Na3LiCr2O6 (C2/m)

The starting structure is that of Na2SnO3 (C2/m), with Sn replaced by Cr, and the Na on one of its sites replaced by Li.

VASP relaxed the atoms and the lattice in PBE+U, with PBE PAW potentials (Li_sv, O, Na_pv, Cr_pv), a 520 eV cutoff, Gaussian smearing of 0.05 eV, U = 3.7 eV on Cr d and 5×5×4 k-points along the computed cell's own vectors. r2SCAN was run once at that geometry, with no U, from the same starting spins. Its potential for Cr has the 3p shell in the core. The spins are collinear and spin–orbit coupling is left out, so no moment has an orbital part. An atom's moment is the part within a sphere round it, so the atoms' moments needn't add up to the cell's. In a test, such moments on V to Ni lay typically 0.2 to 0.4 μB from measured ordered moments. In a test, a search of spin orders like the one below ended with antiparallel spins for three in four known antiferromagnets, and with parallel ones for seven in eight ferromagnets.

Computing times, on virtual CPUs of a shared Intel Xeon server
Method | k-points | Work | Runs | Total CPU time
PBE+U (VASP) | 5×5×4 | 1 cell of 12 atoms, relaxed | 5 | 73 min
r2SCAN (VASP) | 5×5×4 | 1 cell of 12 atoms, fixed geometry | 1 | 12 min
A total includes any relaxation, mostly from another method's geometry, and further runs for band edges, spin states, other properties or references, whose cells and meshes can differ.

The PBE+U formation energy is against the pure elements, each relaxed by the same method but with no U on Cr. It includes the fitted corrections of Wang et al. (2021) that the Materials Project uses: −0.687 eV for each O and −1.999 eV for each Cr. In a test on known compounds, such values lay typically 0.05 eV per atom from measured enthalpies, and over 0.18 in one case of ten. It doesn't show whether the crystal is stable against other compounds.

The crystal is monoclinic (C2/m). Its 12-atom cell in JSON:
{"lattice_angstrom": [[2.6244, -4.435, -0.0007], [2.6244, 4.435, -0.0007], [-1.782, 0.0, 5.3527]], "species": ["Li", "O", "O", "O", "O", "O", "O", "Na", "Na", "Na", "Cr", "Cr"], "fractional": [[0.0, 0.0, 0.0], [0.0561, 0.4246, 0.2001], [0.9439, 0.5754, 0.7999], [0.295, 0.295, 0.8053], [0.4246, 0.0561, 0.2001], [0.5754, 0.9439, 0.7999], [0.705, 0.705, 0.1947], [0.5, 0.5, 0.5], [0.8429, 0.1571, 0.5], [0.1571, 0.8429, 0.5], [0.6724, 0.3276, 0.0], [0.3276, 0.6724, 0.0]]}

Spin moments in μB, in the same order of atoms:
PBE+U: 0.00 −0.07 −0.07 −0.03 −0.07 −0.07 −0.03 0.00 0.00 0.00 2.15 2.15
r2SCAN: 0.00 −0.06 −0.06 −0.01 −0.06 −0.06 −0.01 0.00 0.00 0.00 2.10 2.10

Net spin moment of the 12-atom cell: PBE+U gives 4.00 μB, r2SCAN gives 4.00 μB
Formation energy: PBE+U gives −2.070 eV/atom
Volume: PBE+U gives 10.38 Å³ per atom

In PBE+U the state given has parallel spins, and a gap at the computed k-points. Its spins started with sizes of 4 μB on Cr. The crystal was first relaxed from a start with parallel spins, and two other patterns of signs were then tried at that geometry. The first state is the one given. The nearest other had antiparallel spins that cancel, and lay within 1 meV per atom of Cr of it, above or below. So small a difference leaves the true order open. The relaxation kept the symmetry of the atoms and their starting spins. Any distortions of under 0.02 Å were then averaged out.